Relaxed structures: BaSr2Zn3O6

Hydrostatic pressure was applied to BaSr2Zn3O6. The atoms and the lattice relaxed at each pressure.

BaSr2Zn3O6 (C2), relaxed in BEEF-vdW (VASP):
{"group": "C2", "cell": {"a": 10.203, "b": 5.788, "c": 6.735, "beta": 90.65}, "sites": [["Ba", "2a", 0, 0.3467, 0], ["O", "4c", 0.0541, 0.6526, 0.2947], ["O", "4c", 0.1535, 0.2474, 0.6146], ["O", "4c", 0.2213, 0.1138, 0.0695], ["Sr", "4c", 0.1699, 0.8189, 0.6455], ["Zn", "2b", 0, 0.3991, 0.5], ["Zn", "4c", 0.2044, 0.7944, 0.1621]]}

BaSr2Zn3O6 (C2), relaxed in r2SCAN+SOC (our DFT code):
{"group": "C2", "cell": {"a": 10.024, "b": 5.708, "c": 6.584, "beta": 91.13}, "sites": [["Ba", "2a", 0, 0.345, 0], ["O", "4c", 0.0545, 0.6535, 0.296], ["O", "4c", 0.1538, 0.2524, 0.6115], ["O", "4c", 0.2223, 0.1029, 0.0589], ["Sr", "4c", 0.1713, 0.822, 0.6525], ["Zn", "2b", 0, 0.4076, 0.5], ["Zn", "4c", 0.205, 0.793, 0.1664]]}

BaSr2Zn3O6 (C2), at 1.5 GPa, relaxed in r2SCAN (our DFT code):
{"group": "C2", "cell": {"a": 9.986, "b": 5.687, "c": 6.536, "beta": 91.32}, "sites": [["Ba", "2a", 0, 0.3434, 0], ["O", "4c", 0.0534, 0.6542, 0.2951], ["O", "4c", 0.1544, 0.2522, 0.6098], ["O", "4c", 0.2217, 0.1014, 0.0566], ["Sr", "4c", 0.1715, 0.823, 0.6545], ["Zn", "2b", 0, 0.4083, 0.5], ["Zn", "4c", 0.2043, 0.7933, 0.1673]]}

BaSr2Zn3O6 (C2), at 1.5 GPa, relaxed in PBEsol (our DFT code):
{"group": "C2", "cell": {"a": 9.925, "b": 5.646, "c": 6.523, "beta": 90.94}, "sites": [["Ba", "2a", 0, 0.3463, 0], ["O", "4c", 0.0534, 0.6533, 0.2953], ["O", "4c", 0.1541, 0.2486, 0.613], ["O", "4c", 0.2209, 0.1093, 0.0649], ["Sr", "4c", 0.1708, 0.8207, 0.649], ["Zn", "2b", 0, 0.4035, 0.5], ["Zn", "4c", 0.2045, 0.7931, 0.1641]]}

BaSr2Zn3O6 (C2), at 1.5 GPa, relaxed in BEEF-vdW (VASP):
{"group": "C2", "cell": {"a": 10.155, "b": 5.758, "c": 6.687, "beta": 90.72}, "sites": [["Ba", "2a", 0, 0.3455, 0], ["O", "4c", 0.0535, 0.6529, 0.2944], ["O", "4c", 0.1538, 0.2474, 0.6144], ["O", "4c", 0.2207, 0.1138, 0.0692], ["Sr", "4c", 0.1699, 0.8194, 0.646], ["Zn", "2b", 0, 0.3991, 0.5], ["Zn", "4c", 0.2039, 0.7943, 0.1621]]}

BaSr2Zn3O6 (C2), at 1.5 GPa, relaxed in r2SCAN+SOC (our DFT code):
{"group": "C2", "cell": {"a": 9.983, "b": 5.689, "c": 6.532, "beta": 91.37}, "sites": [["Ba", "2a", 0, 0.3432, 0], ["O", "4c", 0.0531, 0.6543, 0.2948], ["O", "4c", 0.1546, 0.2523, 0.6091], ["O", "4c", 0.2216, 0.1006, 0.0556], ["Sr", "4c", 0.1716, 0.8234, 0.6553], ["Zn", "2b", 0, 0.4088, 0.5], ["Zn", "4c", 0.2042, 0.7934, 0.1677]]}

BaSr2Zn3O6 (C2), at 3 GPa, relaxed in r2SCAN (our DFT code):
{"group": "C2", "cell": {"a": 9.946, "b": 5.674, "c": 6.479, "beta": 91.69}, "sites": [["Ba", "2a", 0, 0.3411, 0], ["O", "4c", 0.0514, 0.6553, 0.2934], ["O", "4c", 0.1554, 0.2523, 0.6059], ["O", "4c", 0.2209, 0.0974, 0.051], ["Sr", "4c", 0.1721, 0.8251, 0.6589], ["Zn", "2b", 0, 0.4107, 0.5], ["Zn", "4c", 0.2033, 0.794, 0.1695]]}

BaSr2Zn3O6 (C2), at 3 GPa, relaxed in PBEsol (our DFT code):
{"group": "C2", "cell": {"a": 9.888, "b": 5.626, "c": 6.478, "beta": 91.11}, "sites": [["Ba", "2a", 0, 0.3448, 0], ["O", "4c", 0.0524, 0.6539, 0.2946], ["O", "4c", 0.1546, 0.2486, 0.6115], ["O", "4c", 0.2204, 0.1081, 0.0629], ["Sr", "4c", 0.171, 0.8217, 0.6507], ["Zn", "2b", 0, 0.4042, 0.5], ["Zn", "4c", 0.2038, 0.7934, 0.1649]]}

BaSr2Zn3O6 (C2), at 3 GPa, relaxed in BEEF-vdW (VASP):
{"group": "C2", "cell": {"a": 10.109, "b": 5.732, "c": 6.64, "beta": 90.83}, "sites": [["Ba", "2a", 0, 0.3441, 0], ["O", "4c", 0.0528, 0.6532, 0.2938], ["O", "4c", 0.1542, 0.2472, 0.6136], ["O", "4c", 0.2202, 0.1132, 0.0681], ["Sr", "4c", 0.17, 0.82, 0.647], ["Zn", "2b", 0, 0.3996, 0.5], ["Zn", "4c", 0.2033, 0.7945, 0.1623]]}

BaSr2Zn3O6 (C2), at 3 GPa, relaxed in r2SCAN+SOC (our DFT code):
{"group": "C2", "cell": {"a": 9.946, "b": 5.674, "c": 6.478, "beta": 91.69}, "sites": [["Ba", "2a", 0, 0.3411, 0], ["O", "4c", 0.0514, 0.6553, 0.2933], ["O", "4c", 0.1555, 0.2523, 0.6058], ["O", "4c", 0.2209, 0.0973, 0.0509], ["Sr", "4c", 0.1721, 0.8252, 0.659], ["Zn", "2b", 0, 0.4107, 0.5], ["Zn", "4c", 0.2033, 0.794, 0.1696]]}

BaSr2Zn3O6 (C2), at 4.5 GPa, relaxed in r2SCAN (our DFT code):
{"group": "C2", "cell": {"a": 9.912, "b": 5.659, "c": 6.426, "beta": 92.04}, "sites": [["Ba", "2a", 0, 0.339, 0], ["O", "4c", 0.0498, 0.6564, 0.2917], ["O", "4c", 0.1562, 0.2523, 0.6024], ["O", "4c", 0.2204, 0.0939, 0.0461], ["Sr", "4c", 0.1725, 0.8268, 0.6624], ["Zn", "2b", 0, 0.4128, 0.5], ["Zn", "4c", 0.2025, 0.7948, 0.1716]]}

BaSr2Zn3O6 (C2), at 4.5 GPa, relaxed in PBEsol (our DFT code):
{"group": "C2", "cell": {"a": 9.852, "b": 5.614, "c": 6.424, "beta": 91.45}, "sites": [["Ba", "2a", 0, 0.3429, 0], ["O", "4c", 0.0507, 0.6548, 0.2932], ["O", "4c", 0.1556, 0.2486, 0.608], ["O", "4c", 0.2196, 0.1047, 0.0581], ["Sr", "4c", 0.1715, 0.8235, 0.6546], ["Zn", "2b", 0, 0.4062, 0.5], ["Zn", "4c", 0.2029, 0.7939, 0.1669]]}

BaSr2Zn3O6 (C2), at 4.5 GPa, relaxed in BEEF-vdW (VASP):
{"group": "C2", "cell": {"a": 10.067, "b": 5.709, "c": 6.593, "beta": 90.97}, "sites": [["Ba", "2a", 0, 0.3429, 0], ["O", "4c", 0.0519, 0.6536, 0.2932], ["O", "4c", 0.1547, 0.2471, 0.6124], ["O", "4c", 0.2197, 0.1123, 0.0666], ["Sr", "4c", 0.1702, 0.8209, 0.6484], ["Zn", "2b", 0, 0.4001, 0.5], ["Zn", "4c", 0.2027, 0.7947, 0.1629]]}

BaSr2Zn3O6 (C2), at 4.5 GPa, relaxed in r2SCAN+SOC (our DFT code):
{"group": "C2", "cell": {"a": 9.912, "b": 5.659, "c": 6.425, "beta": 92.05}, "sites": [["Ba", "2a", 0, 0.339, 0], ["O", "4c", 0.0498, 0.6563, 0.2917], ["O", "4c", 0.1563, 0.2523, 0.6023], ["O", "4c", 0.2203, 0.0939, 0.0461], ["Sr", "4c", 0.1725, 0.8268, 0.6625], ["Zn", "2b", 0, 0.4128, 0.5], ["Zn", "4c", 0.2025, 0.7948, 0.1716]]}

BaSr2Zn3O6 (C2), at 6 GPa, relaxed in r2SCAN (our DFT code):
{"group": "C2", "cell": {"a": 9.881, "b": 5.644, "c": 6.378, "beta": 92.37}, "sites": [["Ba", "2a", 0, 0.337, 0], ["O", "4c", 0.0485, 0.6573, 0.2904], ["O", "4c", 0.1568, 0.252, 0.5994], ["O", "4c", 0.2202, 0.0914, 0.0423], ["Sr", "4c", 0.1728, 0.8281, 0.665], ["Zn", "2b", 0, 0.4144, 0.5], ["Zn", "4c", 0.2019, 0.7955, 0.1732]]}

BaSr2Zn3O6 (C2), at 6 GPa, relaxed in PBEsol (our DFT code):
{"group": "C2", "cell": {"a": 9.818, "b": 5.614, "c": 6.353, "beta": 92.15}, "sites": [["Ba", "2a", 0, 0.3397, 0], ["O", "4c", 0.0476, 0.6564, 0.2898], ["O", "4c", 0.1572, 0.2488, 0.6001], ["O", "4c", 0.2187, 0.0964, 0.0469], ["Sr", "4c", 0.1727, 0.8273, 0.6632], ["Zn", "2b", 0, 0.4113, 0.5], ["Zn", "4c", 0.2017, 0.7956, 0.1719]]}

BaSr2Zn3O6 (C2), at 6 GPa, relaxed in BEEF-vdW (VASP):
{"group": "C2", "cell": {"a": 10.03, "b": 5.69, "c": 6.545, "beta": 91.19}, "sites": [["Ba", "2a", 0, 0.3414, 0], ["O", "4c", 0.0508, 0.6541, 0.2924], ["O", "4c", 0.1553, 0.2472, 0.6105], ["O", "4c", 0.2192, 0.1106, 0.0641], ["Sr", "4c", 0.1705, 0.8219, 0.6504], ["Zn", "2b", 0, 0.4013, 0.5], ["Zn", "4c", 0.2021, 0.7948, 0.1639]]}

BaSr2Zn3O6 (C2), at 6 GPa, relaxed in r2SCAN+SOC (our DFT code):
{"group": "C2", "cell": {"a": 9.881, "b": 5.643, "c": 6.378, "beta": 92.37}, "sites": [["Ba", "2a", 0, 0.337, 0], ["O", "4c", 0.0485, 0.6573, 0.2903], ["O", "4c", 0.1568, 0.252, 0.5994], ["O", "4c", 0.2201, 0.0915, 0.0424], ["Sr", "4c", 0.1728, 0.828, 0.665], ["Zn", "2b", 0, 0.4143, 0.5], ["Zn", "4c", 0.2019, 0.7955, 0.1732]]}
